Relaxed structures: Ru2GeSn

In Ru2GeSn, every Sn atom was replaced by Al, Zn or Ga. Each began in the structure of Ru2GeSn, and the atoms and the lattice relaxed within its symmetry.

Ru2GeSn (P4/mmm), relaxed in optB86b-vdW (VASP):
{"group": "P4/mmm", "cell": {"a": 3.104, "c": 6.318}, "sites": [["Ge", "1d", 0.5, 0.5, 0.5], ["Ru", "2g", 0, 0, 0.2686], ["Sn", "1c", 0.5, 0.5, 0]]}

Ru2GeSn (P4/mmm), relaxed in SCAN+rVV10 (VASP):
{"group": "P4/mmm", "cell": {"a": 3.072, "c": 6.285}, "sites": [["Ge", "1d", 0.5, 0.5, 0.5], ["Ru", "2g", 0, 0, 0.2696], ["Sn", "1c", 0.5, 0.5, 0]]}

Ru2GeSn (P4/mmm), relaxed in r2SCAN+rVV10 (our DFT code):
{"group": "P4/mmm", "cell": {"a": 3.087, "c": 6.27}, "sites": [["Ge", "1d", 0.5, 0.5, 0.5], ["Ru", "2g", 0, 0, 0.2676], ["Sn", "1c", 0.5, 0.5, 0]]}

Ru2GeSn (P4/mmm), relaxed in HSE06 (our DFT code):
{"group": "P4/mmm", "cell": {"a": 3.088, "c": 6.226}, "sites": [["Ge", "1d", 0.5, 0.5, 0.5], ["Ru", "2g", 0, 0, 0.2658], ["Sn", "1c", 0.5, 0.5, 0]]}

Ru2GeSn (P4/mmm), relaxed in LDA (SIESTA):
{"group": "P4/mmm", "cell": {"a": 3.075, "c": 6.269}, "sites": [["Ge", "1d", 0.5, 0.5, 0.5], ["Ru", "2g", 0, 0, 0.2692], ["Sn", "1c", 0.5, 0.5, 0]]}

Ru2GeAl (P4/mmm), relaxed in PBEsol (our DFT code):
{"group": "P4/mmm", "cell": {"a": 2.984, "c": 5.956}, "sites": [["Al", "1c", 0.5, 0.5, 0], ["Ge", "1d", 0.5, 0.5, 0.5], ["Ru", "2g", 0, 0, 0.2562]]}

Ru2GeAl (P4/mmm), relaxed in optB86b-vdW (VASP):
{"group": "P4/mmm", "cell": {"a": 3.0, "c": 5.988}, "sites": [["Al", "1c", 0.5, 0.5, 0], ["Ge", "1d", 0.5, 0.5, 0.5], ["Ru", "2g", 0, 0, 0.2556]]}

Ru2GeAl (P4/mmm), relaxed in r2SCAN+rVV10 (our DFT code):
{"group": "P4/mmm", "cell": {"a": 2.985, "c": 5.951}, "sites": [["Al", "1c", 0.5, 0.5, 0], ["Ge", "1d", 0.5, 0.5, 0.5], ["Ru", "2g", 0, 0, 0.2565]]}

Ru2GeAl (P4/mmm), relaxed in HSE06 (our DFT code):
{"group": "P4/mmm", "cell": {"a": 2.978, "c": 5.943}, "sites": [["Al", "1c", 0.5, 0.5, 0], ["Ge", "1d", 0.5, 0.5, 0.5], ["Ru", "2g", 0, 0, 0.2571]]}

Ru2GeAl (P4/mmm), relaxed in LDA (SIESTA):
{"group": "P4/mmm", "cell": {"a": 2.972, "c": 5.926}, "sites": [["Al", "1c", 0.5, 0.5, 0], ["Ge", "1d", 0.5, 0.5, 0.5], ["Ru", "2g", 0, 0, 0.2548]]}

Ru2GeZn (P4/mmm), relaxed in optB86b-vdW (VASP):
{"group": "P4/mmm", "cell": {"a": 3.002, "c": 6.038}, "sites": [["Ge", "1d", 0.5, 0.5, 0.5], ["Ru", "2g", 0, 0, 0.2625], ["Zn", "1c", 0.5, 0.5, 0]]}

Ru2GeZn (P4/mmm), relaxed in SCAN+rVV10 (VASP):
{"group": "P4/mmm", "cell": {"a": 2.974, "c": 5.984}, "sites": [["Ge", "1d", 0.5, 0.5, 0.5], ["Ru", "2g", 0, 0, 0.2632], ["Zn", "1c", 0.5, 0.5, 0]]}

Ru2GeZn (P4/mmm), relaxed in r2SCAN+rVV10 (our DFT code):
{"group": "P4/mmm", "cell": {"a": 2.983, "c": 5.991}, "sites": [["Ge", "1d", 0.5, 0.5, 0.5], ["Ru", "2g", 0, 0, 0.2623], ["Zn", "1c", 0.5, 0.5, 0]]}

Ru2GeZn (P4/mmm), relaxed in HSE06 (our DFT code):
{"group": "P4/mmm", "cell": {"a": 2.978, "c": 6.059}, "sites": [["Ge", "1d", 0.5, 0.5, 0.5], ["Ru", "2g", 0, 0, 0.267], ["Zn", "1c", 0.5, 0.5, 0]]}

Ru2GeZn (P4/mmm), relaxed in LDA (SIESTA):
{"group": "P4/mmm", "cell": {"a": 2.967, "c": 5.943}, "sites": [["Ge", "1d", 0.5, 0.5, 0.5], ["Ru", "2g", 0, 0, 0.2593], ["Zn", "1c", 0.5, 0.5, 0]]}

Ru2GeGa (P4/mmm), relaxed in PBEsol (our DFT code):
{"group": "P4/mmm", "cell": {"a": 2.991, "c": 5.995}, "sites": [["Ga", "1c", 0.5, 0.5, 0], ["Ge", "1d", 0.5, 0.5, 0.5], ["Ru", "2g", 0, 0, 0.2553]]}

Ru2GeGa (P4/mmm), relaxed in optB86b-vdW (VASP):
{"group": "P4/mmm", "cell": {"a": 3.009, "c": 6.03}, "sites": [["Ga", "1c", 0.5, 0.5, 0], ["Ge", "1d", 0.5, 0.5, 0.5], ["Ru", "2g", 0, 0, 0.2551]]}

Ru2GeGa (P4/mmm), relaxed in r2SCAN+rVV10 (our DFT code):
{"group": "P4/mmm", "cell": {"a": 2.99, "c": 5.992}, "sites": [["Ga", "1c", 0.5, 0.5, 0], ["Ge", "1d", 0.5, 0.5, 0.5], ["Ru", "2g", 0, 0, 0.2558]]}

Ru2GeGa (P4/mmm), relaxed in HSE06 (our DFT code):
{"group": "P4/mmm", "cell": {"a": 2.987, "c": 5.993}, "sites": [["Ga", "1c", 0.5, 0.5, 0], ["Ge", "1d", 0.5, 0.5, 0.5], ["Ru", "2g", 0, 0, 0.2576]]}

Ru2GeGa (P4/mmm), relaxed in LDA (SIESTA):
{"group": "P4/mmm", "cell": {"a": 2.979, "c": 5.968}, "sites": [["Ga", "1c", 0.5, 0.5, 0], ["Ge", "1d", 0.5, 0.5, 0.5], ["Ru", "2g", 0, 0, 0.2542]]}

Ru2GeAl (P4/mmm), held on the lattice of Ru2GeSn, relaxed in r2SCAN (our DFT code):
{"group": "P4/mmm", "cell": {"a": 3.097, "c": 6.29}, "sites": [["Al", "1c", 0.5, 0.5, 0], ["Ge", "1d", 0.5, 0.5, 0.5], ["Ru", "2g", 0, 0, 0.2597]]}

Ru2GeAl (P4/mmm), held on the lattice of Ru2GeSn, relaxed in PBEsol (our DFT code):
{"group": "P4/mmm", "cell": {"a": 3.083, "c": 6.278}, "sites": [["Al", "1c", 0.5, 0.5, 0], ["Ge", "1d", 0.5, 0.5, 0.5], ["Ru", "2g", 0, 0, 0.2595]]}

Ru2GeAl (P4/mmm), held on the lattice of Ru2GeSn, relaxed in optB86b-vdW (VASP):
{"group": "P4/mmm", "cell": {"a": 3.104, "c": 6.318}, "sites": [["Al", "1c", 0.5, 0.5, 0], ["Ge", "1d", 0.5, 0.5, 0.5], ["Ru", "2g", 0, 0, 0.2579]]}

Ru2GeAl (P4/mmm), held on the lattice of Ru2GeSn, relaxed in r2SCAN+rVV10 (our DFT code):
{"group": "P4/mmm", "cell": {"a": 3.087, "c": 6.27}, "sites": [["Al", "1c", 0.5, 0.5, 0], ["Ge", "1d", 0.5, 0.5, 0.5], ["Ru", "2g", 0, 0, 0.26]]}

Ru2GeAl (P4/mmm), held on the lattice of Ru2GeSn, relaxed in HSE06 (our DFT code):
{"group": "P4/mmm", "cell": {"a": 3.088, "c": 6.226}, "sites": [["Al", "1c", 0.5, 0.5, 0], ["Ge", "1d", 0.5, 0.5, 0.5], ["Ru", "2g", 0, 0, 0.2604]]}

Ru2GeAl (P4/mmm), held on the lattice of Ru2GeSn, relaxed in LDA (SIESTA):
{"group": "P4/mmm", "cell": {"a": 3.075, "c": 6.269}, "sites": [["Al", "1c", 0.5, 0.5, 0], ["Ge", "1d", 0.5, 0.5, 0.5], ["Ru", "2g", 0, 0, 0.2579]]}
